Relaxed structures: Co4AlIn2Ge

In Co4AlIn2Ge, a fraction x of the In atoms was replaced by Ga. Every composition used one cell of 8 atoms with 2 of these sites, and the atoms and the lattice relaxed.

Co4AlInGaGe (Pmm2), spin-polarized, relaxed in PBEsol:
{"group": "Pmm2", "cell": {"a": 2.922, "b": 4.109, "c": 8.237}, "sites": [["Al", "1d", 0.5, 0.5, 0.0071], ["Co", "1a", 0, 0, 0.021], ["Co", "1a", 0, 0, 0.4842], ["Co", "1b", 0, 0.5, 0.2598], ["Co", "1b", 0, 0.5, 0.7269], ["Ga", "1c", 0.5, 0, 0.2479], ["Ge", "1d", 0.5, 0.5, 0.4931], ["In", "1c", 0.5, 0, 0.76]]}

Co4AlInGaGe (Pmm2), spin-polarized, relaxed in r2SCAN+rVV10:
{"group": "Pmm2", "cell": {"a": 2.934, "b": 4.116, "c": 8.217}, "sites": [["Al", "1d", 0.5, 0.5, 0.0073], ["Co", "1a", 0, 0, 0.019], ["Co", "1a", 0, 0, 0.484], ["Co", "1b", 0, 0.5, 0.259], ["Co", "1b", 0, 0.5, 0.732], ["Ga", "1c", 0.5, 0, 0.2467], ["Ge", "1d", 0.5, 0.5, 0.4937], ["In", "1c", 0.5, 0, 0.7583]]}

Co4AlInGaGe (Pmm2), spin-polarized, relaxed in HSE06 (doubtful):
{"group": "Pmm2", "cell": {"a": 2.957, "b": 4.185, "c": 8.295}, "sites": [["Al", "1d", 0.5, 0.5, 0.0093], ["Co", "1a", 0, 0, 0.0162], ["Co", "1a", 0, 0, 0.4853], ["Co", "1b", 0, 0.5, 0.2597], ["Co", "1b", 0, 0.5, 0.7325], ["Ga", "1c", 0.5, 0, 0.2463], ["Ge", "1d", 0.5, 0.5, 0.4935], ["In", "1c", 0.5, 0, 0.7572]]}

Co4AlGa2Ge (Pmmm), spin-polarized, relaxed in PBEsol (doubtful: two programs disagree under PBEsol):
{"group": "Pmmm", "cell": {"a": 2.855, "b": 4.011, "c": 8.032}, "sites": [["Al", "1f", 0.5, 0.5, 0], ["Co", "1a", 0, 0, 0], ["Co", "1c", 0, 0, 0.5], ["Co", "2r", 0, 0.5, 0.2586], ["Ga", "2s", 0.5, 0, 0.2434], ["Ge", "1h", 0.5, 0.5, 0.5]]}

Co4AlGa2Ge (Pmmm), spin-polarized, relaxed in HSE06 (doubtful):
{"group": "Pmmm", "cell": {"a": 2.879, "b": 4.049, "c": 8.09}, "sites": [["Al", "1f", 0.5, 0.5, 0], ["Co", "1a", 0, 0, 0], ["Co", "1c", 0, 0, 0.5], ["Co", "2r", 0, 0.5, 0.2576], ["Ga", "2s", 0.5, 0, 0.243], ["Ge", "1h", 0.5, 0.5, 0.5]]}
